BiNiO2S (P4mm)

This crystal was modelled from BiCoO2S (P4mm; itself made from BiCoO3 by substitution) by replacing Co by Ni.

Our DFT code relaxed the cell in PBE, with our DFT code's soft PAW datasets, plane waves to 420 eV, Gaussian smearing of 0.1 eV. That geometry also served for the hybrid HSEsol (our DFT code), r2SCAN+rVV10 (our DFT code) and AM05 (VASP).

Computing times, on virtual CPUs of a shared Intel Xeon (Granite Rapids) server
Method | k-points | One run
PBE (our DFT code) | 9×9×7 | 95 s on 1 CPU
AM05 (VASP) | 9×9×7 | not given
r2SCAN+rVV10 (our DFT code) | 9×9×7 | 2.1 min on 1 CPU
HSEsol (our DFT code) | 5×5×4 | 2 min on 2 CPUs
One run is the wall time to compute the 5-atom cell from scratch, at fixed geometry with those k-points, plus any analysis of its bands, orbitals and charges, which differs between methods.

The density of states is a broadened average over interpolated bands, and can be 20% or more from the value at the Fermi level itself. The formation energy's elemental references include the S8 molecule. The spins were started parallel, and another order may lie lower.

The crystal is tetragonal (P4mm). Its primitive cell in extended XYZ format, in Å:
5
Lattice="3.7936 0 0 0 3.7936 0 0 0 5.3824" pbc="T T T"
O 1.897 0 3.823
O 0 1.897 3.823
S 1.897 1.897 1.115
Ni 1.897 1.897 3.368
Bi 0 0 5.248

Property | Method and value
Formation energy (eV/atom) | PBE gives −0.668
Spin moment per atom (μB) | PBE gives 0.10, HSEsol gives 0.20, r2SCAN+rVV10 gives 0.28, AM05 gives 0.00
Volume per atom (Å³) | PBE gives 15.49
Density of states at E_F (states/eV per atom) | PBE gives 0.63, r2SCAN+rVV10 gives 0.52, AM05 gives 0.69

It has no band gap in PBE, and the states at the Fermi level are mainly Ni d and O p. The machine-learned potential MACE-MPA-0 has no result, as it relaxes the crystal to another structure.